Crystal record: La2Au4Ag3 (Fmmm)

The starting structure is a calculated one from the Alexandria database (agm005621319).

How was it computed?
Our DFT code relaxed the cell in r2SCAN, with our DFT code's soft PAW datasets, plane waves to 500 eV, Gaussian smearing of 0.1 eV. That geometry also served for the hybrid HSE12 (our DFT code). A copy was also relaxed with PBEsol (our DFT code) and the machine-learned potential MACE-MPA-0.

Computing times, on virtual CPUs of a shared AMD EPYC server
Method | k-points | One run
r2SCAN (our DFT code) | 7×7×7 | 85 s on 1 CPU
r2SCAN (VASP) | 7×7×7 | not given
PBEsol (our DFT code) | 7×7×7 | 54 s on 1 CPU
r2SCAN+SOC (our DFT code) | 7×7×7 | 84 s on 4 CPUs
HSE06 (our DFT code) | 7×7×7 | 63 s on 12 CPUs
HSE12 (our DFT code) | 7×7×7 | 75 s on 12 CPUs
MACE-MPA-0 | n/a | under 1 s on 1 CPU
One run is the wall time to compute the 9-atom cell from scratch, at fixed geometry with those k-points, plus any analysis of its bands, orbitals and charges, which differs between methods.

HSE12 tends to make a metal's bands too wide and its moments too large, so a GGA is often nearer to measurement. HSE12 is a refit of the screened hybrid HSE06, with more exact exchange. The density of states is a broadened average over interpolated bands, and can be 20% or more from the value at the Fermi level itself. The k-mesh alone can make changes of about 3% in the density of states, so its trend here is hardly resolved.

Where are the atoms?
The crystal is orthorhombic (Fmmm). Its primitive cell in extended XYZ format, in Å:
9
Lattice="0 4.7516 7.3901 2.7699 0 7.3901 2.7699 4.7516 0" pbc="T T T"
Ag 0 0 0
Ag 1.385 2.376 0
Ag 1.385 2.376 7.39
La 2.77 4.752 5.228
La 2.77 4.752 9.553
Au 2.77 6.306 2.499
Au 2.77 3.197 12.281
Au 2.77 3.197 2.499
Au 2.77 6.306 12.281

What does the calculation predict?
Property | Method and value
Formation energy (eV/atom) | r2SCAN gives −0.538, PBEsol gives −0.491, MACE-MPA-0 gives −0.511
Volume per atom (Å³) | r2SCAN gives 21.61, PBEsol gives 20.69, MACE-MPA-0 gives 22.14
Bulk modulus (GPa) | MACE-MPA-0 gives 74
Density of states at E_F (states/eV per atom) | r2SCAN gives 0.50, PBEsol gives 0.53, HSE12 gives 0.41
Highest phonon at Γ (cm⁻¹) | PBEsol gives 230, MACE-MPA-0 gives 197

It has no band gap in r2SCAN. It has none in HSE06 or HSE12 either.

What is known of its stability?
At 0 K, PBEsol finds almost no stiffness against one strain.